Cubic Ba3MgSe4 from first principles

This crystal was built from MgSe (Fm-3m) by replacing 75% of the Mg by Ba in an ordered pattern.

r2SCAN: meta-GGA DFT (VASP), gave the structure
HSE06: hybrid DFT (VASP), at the r2SCAN geometry
PBEsol: plane-wave DFT (VASP), relaxed for itself
PET-OMAD-S: machine-learned potential, relaxed for itself

Computing times, on virtual CPUs of a shared Intel Xeon server
Method | k-points | One run
r2SCAN (VASP) | 5×5×5 | 3.3 min on 1 CPU
PBEsol (VASP) | 5×5×5 | 91 s on 1 CPU
HSE06 (VASP) | 3×3×3 | 4.9 min on 2 CPUs
N12-SX (VASP) | 3×3×3 | 5.6 min on 2 CPUs
PET-OMAD-S | n/a | under 1 s on 1 CPU
One run is the wall time to compute the 8-atom cell from scratch, at fixed geometry with those k-points, plus any analysis of its bands, orbitals and charges, which differs between methods.

A machine-learned potential finds that this structure, once disturbed, distorts and gains at least 108 meV per atom.

Cubic, Pm-3m (No. 221), with a = 6.457 Å
Ba 3d (0, 0, 1/2)
Mg 1b (1/2, 1/2, 1/2)
Se 3c (0, 1/2, 1/2), 1a (0, 0, 0)

Ba has 6 Se at 3.23 Å; Mg has 6 Se at 3.23 Å.

Property | Method and value
Band gap (eV) | r2SCAN gives 0.78, HSE06 gives 0.96, PBEsol gives 0.30
Formation energy (eV/atom) | r2SCAN gives −1.952, PBEsol gives −1.693, PET-OMAD-S gives −1.667
Volume per atom (Å³) | r2SCAN gives 33.65, PBEsol gives 32.41, PET-OMAD-S gives 32.54
Bulk modulus (GPa) | PBEsol gives 43, PET-OMAD-S gives 41
Harmonic-mean electron mass (m_e) | r2SCAN gives 0.162, PBEsol gives 0.095
Harmonic-mean hole mass (m_e) | r2SCAN gives 0.42, PBEsol gives 0.27
Shear modulus (GPa) | PBEsol gives 23, PET-OMAD-S gives 22
Debye temperature from elasticity (K) | PBEsol gives 228, PET-OMAD-S gives 224

In r2SCAN the gap is direct in this ordered cell; the valence edge is mainly Se p; the conduction edge is mainly Mg s. GLLB-SC in the program GPAW has no result, as it didn't converge within the allowed steps.

At 0 K, PBEsol finds it unstable, with imaginary vibration at the zone centre (down to 146i cm⁻¹).